Crystal record: SrYAlGa3 (R3m)

This crystal was derived from SrYAl4 (F-43m) by replacing 75% of the Al by Ga in an ordered pattern.

r2SCAN: meta-GGA DFT (our DFT code), gave the structure
HSE06: hybrid DFT (our DFT code), relaxed for itself
PBEsol: plane-wave DFT (our DFT code), relaxed for itself

Computing times, on virtual CPUs of a shared AMD EPYC server
Method | k-points | One run
r2SCAN (our DFT code) | 8×8×8 | 57 s on 1 CPU
PBEsol (our DFT code) | 8×8×8 | 39 s on 1 CPU
r2SCAN+D3(BJ) (our DFT code) | 8×8×8 | 36 s on 1 CPU
HSE06 (our DFT code) | 7×7×7 | 89 s on 4 CPUs
One run is the wall time to compute the 6-atom cell from scratch, at fixed geometry with those k-points, plus any analysis of its bands, orbitals and charges, which differs between methods.

HSE06 tends to make a metal's bands too wide and its moments too large, so a GGA is often nearer to measurement. The density of states is a broadened average over interpolated bands, and can be 20% or more from the value at the Fermi level itself.

The crystal is trigonal (R3m). Its primitive cell in extended XYZ format, in Å:
6
Lattice="-3.934 -2.8385 -2.7251 0 -5.6769 0 -4.0142 -2.8385 2.8385" pbc="T T T"
Ga -2.981 -7.089 0.049
Ga -4.978 -5.677 1.461
Ga -2.981 -4.265 0.049
Al -4.942 -5.677 -1.312
Sr -4.02 -8.515 2.83
Y -5.97 -8.515 0.072

Property | Method and value
Formation energy (eV/atom) | r2SCAN gives −0.480, HSE06 gives −0.468, PBEsol gives −0.477
Volume per atom (Å³) | r2SCAN gives 20.92, HSE06 gives 21.21, PBEsol gives 20.39
Bulk modulus (GPa) | HSE06 gives 62, PBEsol gives 66
Density of states within 0.4 eV of E_F (states/eV per atom) | r2SCAN gives 0.45, HSE06 gives 0.40, PBEsol gives 0.49
Shear modulus (GPa) | HSE06 gives 42, PBEsol gives 44

It has no band gap in r2SCAN, and the states at the Fermi level are mainly Ga p and Y d. It has none in HSE06 either. The machine-learned potential SevenNet-l3i5 disagrees on the shear modulus, giving 20 GPa. VdW-DF2 in the program VASP disagrees on the volume per atom, giving 23.21 Å³.

At 0 K, r2SCAN finds no imaginary vibration at the zone centre. Its r2SCAN energy of mixing from SrYAl4 and SrYGa4 in the F-43m structure is −11 meV/atom.